Relaxed structures: Al2Cu

Films of Al2Cu with (001) faces were cut to different thicknesses. Each has the bulk's composition, and bare surfaces. The in-plane lattice was held at the bulk's, and all atoms relaxed.

Al2Cu (C2/m), relaxed in PBE (VASP):
{"group": "C2/m", "cell": {"a": 13.89, "b": 2.807, "c": 4.741, "beta": 107.92}, "sites": [["Al", "4i", 0.0751, 0.5, 0.7712], ["Al", "4i", 0.2477, 0.5, 0.2504], ["Cu", "4i", 0.0878, 0, 0.276]]}

The (001) surface of Al2Cu (C2/m), 4.5 Å film, relaxed in PBE (VASP):
6
Lattice="7.0828 -0.0193 0 -0.5492 2.754 0 0 0 15.4554" pbc="T T F"
Al 3.804 0.759 6.482
Al 1.101 1.651 6.523
Cu 5.689 2.566 6.785
Cu 2.237 0.446 8.671
Al -0.258 1.38 8.932
Al 4.122 2.254 8.973

The (001) surface of Al2Cu (C2/m), 9.0 Å film, relaxed in PBE (VASP):
12
Lattice="7.0828 -0.0193 0 -0.5492 2.754 0 0 0 19.9565" pbc="T T F"
Al 3.816 0.761 6.48
Al 1.104 1.652 6.529
Cu 5.747 2.578 6.837
Cu 2.243 0.447 8.705
Al 4.121 2.254 8.834
Al -0.182 1.396 8.975
Al 2.418 1.914 10.981
Al 5.198 1.037 11.122
Cu 0.542 0.108 11.251
Cu 3.572 0.712 13.119
Al 1.132 1.657 13.427
Al 5.503 2.529 13.477

The (001) surface of Al2Cu (C2/m), 13.5 Å film, relaxed in PBE (VASP):
18
Lattice="7.0828 -0.0193 0 -0.5492 2.754 0 0 0 24.4575" pbc="T T F"
Al 3.893 0.776 6.523
Al 1.196 1.67 6.602
Cu 5.834 2.595 6.887
Cu 2.316 0.462 8.773
Al 4.203 2.27 8.858
Al -0.104 1.411 9.047
Al 2.472 1.925 10.998
Al 5.217 1.04 11.098
Cu 0.594 0.118 11.332
Cu 3.584 0.715 13.126
Al 5.495 2.528 13.359
Al 1.156 1.662 13.459
Al 3.732 2.176 15.41
Al 6.508 1.298 15.599
Cu 1.862 0.371 15.684
Cu 4.877 0.973 17.571
Al 0.285 0.057 17.934
Al 2.432 1.917 17.856

The (001) surface of Al2Cu (C2/m), 18.0 Å film, relaxed in PBE (VASP):
24
Lattice="7.0828 -0.0193 0 -0.5492 2.754 0 0 0 28.9586" pbc="T T F"
Al 3.842 0.766 6.497
Al 1.146 1.66 6.555
Cu 5.782 2.585 6.842
Cu 2.283 0.455 8.746
Al 4.173 2.264 8.837
Al -0.137 1.404 9.003
Al 2.474 1.925 11.01
Al 5.216 1.04 11.1
Cu 0.611 0.122 11.293
Cu 3.619 0.722 13.192
Al 5.547 2.538 13.359
Al 1.201 1.671 13.482
Al 3.82 2.193 15.476
Al 6.557 1.308 15.599
Cu 1.951 0.389 15.767
Cu 4.959 0.989 17.666
Al 0.354 0.071 17.858
Al 2.546 1.94 17.948
Al 5.158 2.46 19.956
Al 0.848 1.601 20.121
Cu 3.287 0.655 20.212
Cu 6.322 1.261 22.117
Al 3.875 2.204 22.403
Al 1.728 0.345 22.461
